Relaxed structures: Pd5Te

Films of Pd5Te were cut with (010) or (100) faces. Each has the bulk's composition, and bare surfaces. The in-plane lattice was held at the bulk's, and all atoms relaxed.

The (010) surface of Pd5Te (Cmmm), 11.5 Å film, relaxed in r2SCAN:
12
Lattice="4.0577 0 0 0 4.1368 0 0 0 22.6187" pbc="T T F"
Pd 0 0 6.623
Pd 2.029 2.068 6.613
Te 2.029 0 8.396
Pd 0 2.068 8.507
Pd 0 0 10.346
Pd 2.029 2.068 10.384
Pd 2.029 0 12.235
Pd 0 2.068 12.272
Pd 0 0 14.112
Te 2.029 2.068 14.223
Pd 2.029 0 16.006
Pd 0 2.068 15.995

The (010) surface of Pd5Te (Cmmm), 11.5 Å film, relaxed in PBEsol:
12
Lattice="4.0079 0 0 0 4.0542 0 0 0 22.6187" pbc="T T F"
Pd 0 0 6.592
Pd 2.004 2.027 6.58
Te 2.004 0 8.401
Pd 0 2.027 8.482
Pd 0 0 10.352
Pd 2.004 2.027 10.373
Pd 2.004 0 12.245
Pd 0 2.027 12.267
Pd 0 0 14.137
Te 2.004 2.027 14.217
Pd 2.004 0 16.038
Pd 0 2.027 16.026

The (100) surface of Pd5Te (Cmmm), 8.1 Å film, relaxed in r2SCAN:
24
Lattice="11.4363 0 0 0 4.0577 0 0 0 19.0804" pbc="T T F"
Pd 5.718 0 6.407
Pd 1.763 0 6.531
Pd 9.673 0 6.531
Pd 3.671 2.029 6.492
Pd 7.766 2.029 6.492
Te 0 2.029 6.579
Te 5.718 2.029 8.181
Pd 3.753 0 8.461
Pd 7.683 0 8.461
Pd 1.869 2.029 8.579
Pd 9.567 2.029 8.579
Pd 0 0 8.712
Pd 5.718 0 10.368
Pd 3.849 2.029 10.501
Pd 7.587 2.029 10.501
Pd 1.965 0 10.62
Pd 9.472 0 10.62
Te 0 2.029 10.899
Pd 3.955 0 12.549
Pd 7.482 0 12.549
Te 5.718 2.029 12.501
Pd 2.048 2.029 12.589
Pd 9.389 2.029 12.589
Pd 0 0 12.673

The (100) surface of Pd5Te (Cmmm), 8.1 Å film, relaxed in PBEsol:
24
Lattice="11.4971 0 0 0 4.0079 0 0 0 19.0804" pbc="T T F"
Pd 5.749 0 6.488
Pd 1.774 0 6.591
Pd 9.723 0 6.591
Te 0 2.004 6.626
Pd 3.696 2.004 6.551
Pd 7.801 2.004 6.551
Te 5.749 2.004 8.244
Pd 3.757 0 8.48
Pd 7.74 0 8.48
Pd 1.879 2.004 8.595
Pd 9.618 2.004 8.595
Pd 0 0 8.743
Pd 5.749 0 10.338
Pd 3.87 2.004 10.485
Pd 7.628 2.004 10.485
Pd 1.992 0 10.6
Pd 9.505 0 10.6
Te 0 2.004 10.836
Pd 3.975 0 12.489
Pd 7.522 0 12.489
Pd 2.053 2.004 12.53
Te 5.749 2.004 12.454
Pd 9.445 2.004 12.53
Pd 0 0 12.592
